Rh2CoPtAl4 (P4/mmm)

This crystal was derived from Ru2CoPtAl4 (P4/mmm; itself made from RuAl by substitution) by replacing Ru by Rh.

How was it computed?
r2SCAN: meta-GGA DFT (VASP), gave the structure
PBEsol: plane-wave DFT (VASP), relaxed for itself
MACE-MPA-0: machine-learned potential, relaxed for itself
WC: plane-wave DFT with the Wu-Cohen GGA (GPAW), at the r2SCAN geometry

Computing times, on virtual CPUs of a shared Intel Xeon server
Method | k-points | One run
r2SCAN (VASP) | 13×13×3 | not given
r2SCAN (GPAW) | 13×13×3 | 6.8 min on 8 CPUs
PBEsol (VASP) | 13×13×3 | not given
WC (GPAW) | 13×13×3 | 3.2 min on 4 CPUs
r2SCAN+rVV10 (VASP) | 13×13×3 | not given
MACE-MPA-0 | n/a | under 1 s on 1 CPU
One run is the wall time to compute the 8-atom cell from scratch, at fixed geometry with those k-points, plus any analysis of its bands, orbitals and charges, which differs between methods.

r2SCAN tends to overstate a metal's moments. The density of states is a broadened average over interpolated bands, and can be 20% or more from the value at the Fermi level itself. Bulk Rh2CoPtAl4 was computed with parallel spins. At its relaxed geometry under PBEsol, the lower of two antiparallel starts ends within 15 meV per magnetic atom, so the true order is left open. That test may not hold for r2SCAN, which finds much larger moments.

What does the calculation predict?
Property | r2SCAN | PBEsol | MACE-MPA-0 | WC
Formation energy (eV/atom) | −0.965 | −0.913 | −0.923 | n/a
Spin moment per atom (μB) | 0.11 | 0.05 | n/a | 0.07
Volume per atom (Å³) | 13.11 | 13.01 | 13.34 | n/a
Bulk modulus (GPa) | n/a | n/a | 199 | n/a
Density of states at E_F (states/eV per atom) | 0.34 | 0.50 | n/a | 0.47

It has no band gap in r2SCAN, and the states at the Fermi level are mainly Rh d and Co d.

What is known of its stability?
At 0 K, MACE-MPA-0 finds no imaginary vibration in a supercell of 32 atoms.

Where are the atoms?
The crystal is tetragonal, P4/mmm (No. 123), with a = 2.985 Å, c = 11.773 Å. Its sites are Al 2g (0, 0, 0.3861), 2g (0, 0, 0.1330); Co 1d (1/2, 1/2, 1/2); Rh 2h (1/2, 1/2, 0.2554); Pt 1c (1/2, 1/2, 0).